WVSiGe (Pmm2)

This crystal was derived from WTiSiGe (Pmm2; itself made from TiSi by substitution) by replacing Ti by V.

How was it computed?
Our DFT code relaxed the cell in r2SCAN, with our DFT code's soft PAW datasets, plane waves to 500 eV, Gaussian smearing of 0.1 eV. A copy was also relaxed with PBEsol (our DFT code).

Computing times, on virtual CPUs of a shared AMD EPYC server
Method | k-points | One run
r2SCAN (our DFT code) | 13×5×8 | 92 s on 1 CPU
PBEsol (our DFT code) | 13×5×8 | 66 s on 1 CPU
v2-sregTM (VASP) | 13×5×8 | not given
r2SCAN+rVV10 (VASP) | 13×5×8 | not given
HSE06 (our DFT code) | 11×4×7 | 73 s on 6 CPUs
One run is the wall time to compute the 8-atom cell from scratch, at fixed geometry with those k-points, plus any analysis of its bands, orbitals and charges, which differs between methods.

The resistivity is only the part that phonons cause in a perfect, ordered crystal, by the Boltzmann equation with harmonic phonons and no thermal expansion. In tests, half of 74 compounds measured 1.1 to 2 times r2SCAN's value, or 1.2 to 2.1 times PBEsol's, in part from their defects. A quarter measured more, carbides often several times as much, and a few about a third less than was computed. Spin-orbit coupling is left out, and can matter with W: in tests with Ta, W, Re, Ir and Pt, leaving it out put the resistivity 4 to 36% low. The mean over directions is the inverse of the mean conductivity, and is near a polycrystal's value.

Where are the atoms?
data_WVSiGe
_symmetry_space_group_name_H-M 'Pmm2'
_symmetry_Int_Tables_number 25
_cell_length_a 3.097
_cell_length_b 7.458
_cell_length_c 5.04
_cell_angle_alpha 90
_cell_angle_beta 90
_cell_angle_gamma 90
loop_
_atom_site_label
_atom_site_fract_x
_atom_site_fract_y
_atom_site_fract_z
Si1 0 0.2499 0.629
V1 0.5 0.5 0.4752
V2 0 0 0.9679
Ge1 0.5 0.2486 0.1287
W1 0 0.5 0.9663
W2 0.5 0 0.4813

What does the calculation predict?
Property | r2SCAN | PBEsol
Formation energy (eV/atom) | −0.023 | −0.131
Volume per atom (Å³) | 14.55 | 14.30
Resistivity from phonons at 300 K (mean over directions), in μΩ cm | n/a | 22.0
Bulk modulus (GPa) | n/a | 195

It has no band gap in r2SCAN, and the states at the Fermi level are mainly V d and W d. It has none in HSE06 either.

What is known of its stability?
At 0 K, PBEsol finds no imaginary vibration in a supercell of 192 atoms.